Relaxed structures: AgCNS

In AgCNS, one Ag atom in 8 was replaced by Mg, Zn or Pb. All runs used one cell of 32 atoms, in which the atoms and the lattice relaxed.

AgCNS (Pnnm), relaxed in r2SCAN:
{"group": "Pnnm", "cell": {"a": 6.941, "b": 11.263, "c": 4.148}, "sites": [["Ag", "4g", 0.1684, 0.1445, 0], ["C", "4g", 0.1542, 0.372, 0.5], ["N", "4g", 0.2492, 0.9568, 0], ["S", "4g", 0.0232, 0.2497, 0.5]]}

AgCNS (Pnnm), relaxed in HSE12s:
{"group": "Pnnm", "cell": {"a": 7.133, "b": 11.405, "c": 4.299}, "sites": [["Ag", "4g", 0.1925, 0.1553, 0], ["C", "4g", 0.1651, 0.3771, 0.5], ["N", "4g", 0.2456, 0.4647, 0.5], ["S", "4g", 0.0502, 0.2512, 0.5]]}

Mg substituting for Ag in AgCNS (Pnnm), 1 in 8, spin-polarized, relaxed in r2SCAN:
32
Lattice="-7.0868 -0.0963 -4.0664 7.0868 0.0963 -4.0664 -0.1543 -11.1725 0" pbc="T T T"
Ag -2.716 -7.162 -6.253
Ag 2.129 -3.901 -6.331
N 1.732 -6.049 -6.195
S -0.305 -2.843 -6.162
C 1.079 -7.014 -6.114
S 0.16 -8.373 -5.977
N -1.848 -5.192 -5.986
C -1.193 -4.229 -6.049
N -1.943 -10.655 -4.066
N 5.786 -10.603 -4.066
Mg -6.529 -9.792 -4.066
C -2.66 -9.734 -4.066
Ag 1.498 -9.61 -4.066
C 5.276 -9.491 -4.066
S 3.782 -8.596 -4.066
S -3.64 -8.412 -4.066
S 3.21 -2.906 -4.066
S -3.725 -2.663 -4.066
C 2.257 -1.563 -4.066
Ag -1.014 -1.51 -4.066
Ag 5.381 -1.538 -4.066
C -4.588 -1.266 -4.066
N 1.54 -0.636 -4.066
N -5.178 -0.26 -4.066
S 0.16 -8.373 -2.155
N -1.848 -5.192 -2.147
C -1.193 -4.229 -2.083
C 1.079 -7.014 -2.019
S -0.305 -2.843 -1.971
Ag -2.716 -7.162 -1.88
N 1.732 -6.049 -1.937
Ag 2.129 -3.901 -1.802

Mg substituting for Ag in AgCNS (Pnnm), 1 in 8, spin-polarized, relaxed in PBEsol:
32
Lattice="-6.8999 -0.0516 -4.0731 6.8999 0.0516 -4.0731 -0.0804 -11.1292 0" pbc="T T T"
Ag -2.414 -7.252 -6.162
N 1.695 -5.946 -6.216
Ag 2.058 -3.837 -6.206
C 1.087 -6.945 -6.122
C -1.162 -4.225 -6.056
S -0.33 -2.796 -6.137
S 0.214 -8.341 -5.971
N -1.775 -5.225 -6.014
N -1.863 -10.699 -4.073
N 5.695 -10.65 -4.073
Mg -6.247 -9.689 -4.073
C -2.541 -9.741 -4.073
Ag 1.534 -9.483 -4.073
C 5.226 -9.516 -4.073
S 3.803 -8.517 -4.073
S -3.452 -8.361 -4.073
S 3.112 -2.849 -4.073
S -3.702 -2.724 -4.073
Ag -1.162 -1.602 -4.073
Ag 5.34 -1.623 -4.073
C 2.202 -1.468 -4.073
C -4.489 -1.279 -4.073
N 1.533 -0.5 -4.073
N -5.023 -0.233 -4.073
S 0.214 -8.341 -2.175
N -1.775 -5.225 -2.132
C -1.162 -4.225 -2.09
Ag -2.414 -7.252 -1.984
C 1.087 -6.945 -2.025
S -0.33 -2.796 -2.009
N 1.695 -5.946 -1.93
Ag 2.058 -3.837 -1.941

Mg substituting for Ag in AgCNS (Pnnm), 1 in 8, spin-polarized, relaxed in HSE12s:
32
Lattice="-7.2284 -0.076 -4.2728 7.2284 0.076 -4.2728 -0.1248 -11.2217 0" pbc="T T T"
N 1.732 -6.044 -6.603
Ag -2.578 -7.315 -6.456
C 1.184 -7.054 -6.509
Ag 2.088 -3.847 -6.529
S -0.428 -2.823 -6.451
C -1.255 -4.251 -6.369
S 0.374 -8.481 -6.325
N -1.842 -5.24 -6.329
N -2.014 -10.796 -4.273
N 5.875 -10.673 -4.273
Mg -6.721 -9.827 -4.273
C -2.62 -9.816 -4.273
Ag 1.732 -9.541 -4.273
C 5.458 -9.534 -4.273
S 4.039 -8.531 -4.273
S -3.487 -8.414 -4.273
S 3.171 -2.888 -4.273
S -4.018 -2.667 -4.273
Ag -1.18 -1.645 -4.273
Ag 5.5 -1.608 -4.273
C 2.269 -1.505 -4.273
C -4.813 -1.231 -4.273
N 1.626 -0.546 -4.273
N -5.361 -0.216 -4.273
S 0.374 -8.481 -2.221
N -1.842 -5.24 -2.217
C -1.255 -4.251 -2.177
Ag -2.578 -7.315 -2.09
S -0.428 -2.823 -2.094
C 1.184 -7.054 -2.036
Ag 2.088 -3.847 -2.016
N 1.732 -6.044 -1.943

Mg substituting for Ag in AgCNS (Pnnm), 1 in 8, spin-polarized, relaxed in HSE06:
32
Lattice="-7.2771 -0.0668 -4.248 7.2771 0.0668 -4.248 -0.1109 -11.251 0" pbc="T T T"
N 1.735 -6.036 -6.572
C 1.202 -7.061 -6.477
Ag 2.071 -3.846 -6.488
Ag -2.554 -7.341 -6.425
S -0.444 -2.828 -6.408
S 0.411 -8.501 -6.278
N -1.831 -5.275 -6.297
C -1.255 -4.271 -6.331
N -2.016 -10.844 -4.248
N 5.916 -10.738 -4.248
Mg -6.774 -9.848 -4.248
C -2.605 -9.846 -4.248
Ag 1.788 -9.551 -4.248
C 5.51 -9.589 -4.248
S 4.096 -8.566 -4.248
S -3.449 -8.426 -4.248
S 3.181 -2.895 -4.248
S -4.077 -2.668 -4.248
Ag -1.221 -1.66 -4.248
Ag 5.512 -1.639 -4.248
C 2.3 -1.492 -4.248
C -4.866 -1.225 -4.248
N 1.673 -0.515 -4.248
N -5.41 -0.199 -4.248
S 0.411 -8.501 -2.218
N -1.831 -5.275 -2.199
C -1.255 -4.271 -2.165
Ag -2.554 -7.341 -2.071
S -0.444 -2.828 -2.088
C 1.202 -7.061 -2.019
Ag 2.071 -3.846 -2.008
N 1.735 -6.036 -1.924

Zn substituting for Ag in AgCNS (Pnnm), 1 in 8, relaxed in r2SCAN:
32
Lattice="-6.9876 -0.0229 -4.0918 6.9876 0.0229 -4.0918 -0.0368 -11.2158 0" pbc="T T T"
N 1.707 -6.116 -6.271
S 0.17 -8.481 -6.227
C 1.051 -7.08 -6.24
Ag 2.287 -3.999 -6.177
Ag -2.268 -7.238 -6.105
N -1.828 -5.102 -6.101
C -1.12 -4.172 -6.112
S -0.169 -2.827 -6.134
N -1.582 -10.679 -4.092
N 5.23 -10.676 -4.092
C -2.303 -9.756 -4.092
Zn -5.646 -9.672 -4.092
C 4.546 -9.729 -4.092
Ag 1.161 -9.593 -4.092
S -3.352 -8.483 -4.092
S 3.628 -8.359 -4.092
S 3.334 -2.846 -4.092
S -3.716 -2.623 -4.092
Ag -1.221 -1.622 -4.092
Ag 5.761 -1.592 -4.092
C 2.443 -1.457 -4.092
C -4.784 -1.379 -4.092
N -5.54 -0.471 -4.092
N 1.796 -0.486 -4.092
Ag -2.268 -7.238 -2.079
N -1.828 -5.102 -2.083
C -1.12 -4.172 -2.072
S 0.17 -8.481 -1.957
Ag 2.287 -3.999 -2.006
S -0.169 -2.827 -2.049
C 1.051 -7.08 -1.944
N 1.707 -6.116 -1.913

Zn substituting for Ag in AgCNS (Pnnm), 1 in 8, relaxed in PBEsol:
32
Lattice="-6.9653 -0.0173 -4.0584 6.9653 0.0173 -4.0584 -0.0279 -11.1474 0" pbc="T T T"
S 0.287 -8.434 -6.157
C 1.099 -6.984 -6.184
N 1.686 -5.97 -6.215
Ag -2.113 -7.299 -6.098
N -1.762 -5.198 -6.088
C -1.142 -4.202 -6.085
Ag 2.105 -3.868 -6.126
S -0.289 -2.783 -6.081
N 5.156 -10.763 -4.058
N -1.58 -10.723 -4.058
C 4.555 -9.756 -4.058
C -2.2 -9.722 -4.058
Zn -5.467 -9.475 -4.058
Ag 1.304 -9.45 -4.058
S -3.172 -8.38 -4.058
S 3.725 -8.324 -4.058
S 3.2 -2.854 -4.058
S -3.831 -2.624 -4.058
Ag -1.396 -1.702 -4.058
Ag 5.597 -1.707 -4.058
C 2.389 -1.407 -4.058
C -4.813 -1.3 -4.058
N 1.81 -0.387 -4.058
N -5.465 -0.309 -4.058
S 0.287 -8.434 -1.96
Ag -2.113 -7.299 -2.018
N -1.762 -5.198 -2.029
C -1.142 -4.202 -2.032
Ag 2.105 -3.868 -1.991
S -0.289 -2.783 -2.036
C 1.099 -6.984 -1.933
N 1.686 -5.97 -1.902

Pb substituting for Ag in AgCNS (Pnnm), 1 in 8, spin-polarized, relaxed in r2SCAN:
32
Lattice="-6.9699 -0.0537 -4.0427 6.9699 0.0537 -4.0427 -0.0977 -11.7584 0" pbc="T T T"
N -1.828 -5.345 -6.16
Ag -2.414 -7.464 -6.094
C -1.156 -4.394 -6.077
S -0.246 -3.021 -5.976
S 0.069 -8.472 -5.945
C 1.068 -7.176 -5.915
N 1.839 -6.292 -5.909
Ag 2.218 -4.168 -5.644
N -2.036 -11.348 -4.043
N 5.525 -11.059 -4.043
Pb -5.818 -10.662 -4.043
C -2.521 -10.283 -4.043
C 4.746 -10.173 -4.043
Ag 1.095 -9.933 -4.043
S 3.701 -8.913 -4.043
S -3.289 -8.821 -4.043
S -3.659 -3.379 -4.043
S 3.366 -2.589 -4.043
C -4.71 -2.136 -4.043
Ag -1.497 -1.738 -4.043
Ag 5.849 -1.599 -4.043
N -5.525 -1.289 -4.043
C 2.391 -1.25 -4.043
N 1.716 -0.299 -4.043
Ag 2.218 -4.168 -2.441
C 1.068 -7.176 -2.171
N 1.839 -6.292 -2.177
S 0.069 -8.472 -2.141
S -0.246 -3.021 -2.109
Ag -2.414 -7.464 -1.992
C -1.156 -4.394 -2.008
N -1.828 -5.345 -1.925

Pb substituting for Ag in AgCNS (Pnnm), 1 in 8, spin-polarized, relaxed in PBEsol:
32
Lattice="-6.9456 0.0418 -4.021 6.9456 -0.0418 -4.021 0.0632 -11.6918 0" pbc="T T T"
N -1.737 -5.44 -6.025
C -1.151 -4.424 -5.987
S 0.337 -8.502 -5.894
Ag -2.057 -7.555 -5.948
C 1.15 -7.068 -5.874
N 1.781 -6.076 -5.878
S -0.334 -2.983 -5.938
Ag 2.083 -4.001 -5.603
N -1.907 -11.401 -4.021
N 5.67 -11.125 -4.021
Pb -5.663 -10.517 -4.021
C -2.361 -10.316 -4.021
C 4.935 -10.191 -4.021
Ag 1.482 -9.777 -4.021
S -3.085 -8.824 -4.021
S 3.991 -8.846 -4.021
S -3.722 -3.291 -4.021
S 3.335 -2.595 -4.021
C -4.774 -2.043 -4.021
Ag -1.584 -1.807 -4.021
Ag 5.805 -1.704 -4.021
N -5.603 -1.194 -4.021
C 2.468 -1.177 -4.021
N 1.883 -0.162 -4.021
Ag 2.083 -4.001 -2.438
C 1.15 -7.068 -2.168
N 1.781 -6.076 -2.164
S 0.337 -8.502 -2.148
Ag -2.057 -7.555 -2.093
C -1.151 -4.424 -2.054
S -0.334 -2.983 -2.104
N -1.737 -5.44 -2.017

Pb substituting for Ag in AgCNS (Pnnm), 1 in 8, spin-polarized, relaxed in HSE12s:
32
Lattice="-7.1528 0.0682 -4.3229 7.1528 -0.0682 -4.3229 0.1057 -11.8139 0" pbc="T T T"
N -1.76 -5.45 -6.465
Ag -2.08 -7.664 -6.402
C -1.203 -4.441 -6.445
S -0.399 -2.993 -6.42
S 0.41 -8.582 -6.277
C 1.225 -7.154 -6.264
N 1.827 -6.171 -6.279
Ag 2.183 -4.013 -6.229
N -1.877 -11.46 -4.323
N 5.857 -11.257 -4.323
Pb -5.815 -10.583 -4.323
C -2.349 -10.407 -4.323
C 5.162 -10.323 -4.323
Ag 1.545 -9.894 -4.323
S 4.229 -8.973 -4.323
S -3.102 -8.934 -4.323
S -3.871 -3.26 -4.323
S 3.3 -2.696 -4.323
C -4.913 -2.003 -4.323
Ag -1.523 -1.829 -4.323
Ag 5.899 -1.837 -4.323
N -5.701 -1.151 -4.323
C 2.493 -1.248 -4.323
N 1.95 -0.233 -4.323
S 0.41 -8.582 -2.368
C 1.225 -7.154 -2.382
N 1.827 -6.171 -2.367
Ag 2.183 -4.013 -2.417
Ag -2.08 -7.664 -2.244
N -1.76 -5.45 -2.181
C -1.203 -4.441 -2.201
S -0.399 -2.993 -2.226

Pb substituting for Ag in AgCNS (Pnnm), 1 in 8, spin-polarized, relaxed in HSE06:
32
Lattice="-7.1959 0.1086 -4.2916 7.1959 -0.1086 -4.2916 0.1737 -11.8657 0" pbc="T T T"
N -1.728 -5.516 -6.414
C -1.197 -4.486 -6.403
S -0.425 -3.014 -6.384
Ag -1.982 -7.731 -6.338
S 0.507 -8.611 -6.239
C 1.276 -7.152 -6.218
N 1.846 -6.142 -6.23
Ag 2.152 -3.99 -6.148
N -1.815 -11.55 -4.292
N 5.946 -11.378 -4.292
Pb -5.786 -10.599 -4.292
C -2.286 -10.489 -4.292
C 5.263 -10.427 -4.292
Ag 1.637 -9.907 -4.292
S 4.357 -9.054 -4.292
S -3.031 -9.007 -4.292
S -3.905 -3.255 -4.292
S 3.296 -2.674 -4.292
C -4.924 -1.974 -4.292
Ag -1.562 -1.865 -4.292
Ag 5.911 -1.884 -4.292
C 2.507 -1.211 -4.292
N -5.704 -1.106 -4.292
N 1.976 -0.183 -4.292
C 1.276 -7.152 -2.366
N 1.846 -6.142 -2.353
Ag 2.152 -3.99 -2.436
S 0.507 -8.611 -2.344
Ag -1.982 -7.731 -2.245
N -1.728 -5.516 -2.169
C -1.197 -4.486 -2.181
S -0.425 -3.014 -2.2
